Crystal record: LaYTaNbO8 (C2)

This crystal was modelled from LaYNb2O8 (C2; itself made from LaNbO4 by substitution) by replacing 50% of the Nb by Ta in an ordered pattern.

We optimised the atoms and lattice with plane-wave PBEsol in GPAW, keeping the symmetry. We then ran the hybrid HSE06@PBE (GPAW) on the result. For comparison we relaxed it with the machine-learned potential MACE-MPA-0+D3(BJ).

Computing times, on virtual CPUs of a shared server
Method | k-points | One run
PBEsol (GPAW) | 6×6×7 | 9.6 min on 8 CPUs
r2SCAN (VASP) | 6×6×7 | not given
HSE06@PBE (GPAW) | 3×3×4 | 6.1 min on 6 CPUs
MACE-MPA-0+D3(BJ) | n/a | under 1 s on 1 CPU
One run is the wall time to compute the 12-atom cell from scratch, at fixed geometry with those k-points, plus any analysis of its bands, orbitals and charges, which differs between methods.

The HSE06@PBE k-mesh misses a band edge, which was reached by a step of 0.09 eV along the PBEsol bands.

The crystal is monoclinic (C2). Its primitive cell in POSCAR format:
LaYTaNbO8
1.0
3.5337 -5.5711 0.0107
3.5337 5.5711 0.0107
-3.2819 0 3.8829
O Y Ta Nb La
8 1 1 1 1
Direct
0.7936 0.7252 0.536
0.2748 0.2064 0.464
0.2065 0.2638 0.9484
0.7362 0.7935 0.0516
0.0406 0.6299 0.0744
0.3701 0.9594 0.9256
0.9309 0.3491 0.3947
0.6509 0.0691 0.6053
0.6311 0.3689 0
0.0981 0.9019 0
0.8994 0.1006 0.5
0.3678 0.6322 0.5

Property | Method and value
Band gap (eV) | PBEsol gives 3.68, HSE06@PBE gives 5.69
Formation energy (eV/atom) | PBEsol gives −3.264, MACE-MPA-0+D3(BJ) gives −3.388
Volume per atom (Å³) | PBEsol gives 12.77, MACE-MPA-0+D3(BJ) gives 13.18
Bulk modulus (GPa) | MACE-MPA-0+D3(BJ) gives 139
Harmonic-mean hole mass (m_e) | PBEsol gives 1.81

In PBEsol the gap is indirect; the valence edge is mainly O p.

At 0 K, MACE-MPA-0+D3(BJ) finds no imaginary vibration in a supercell of 24 atoms.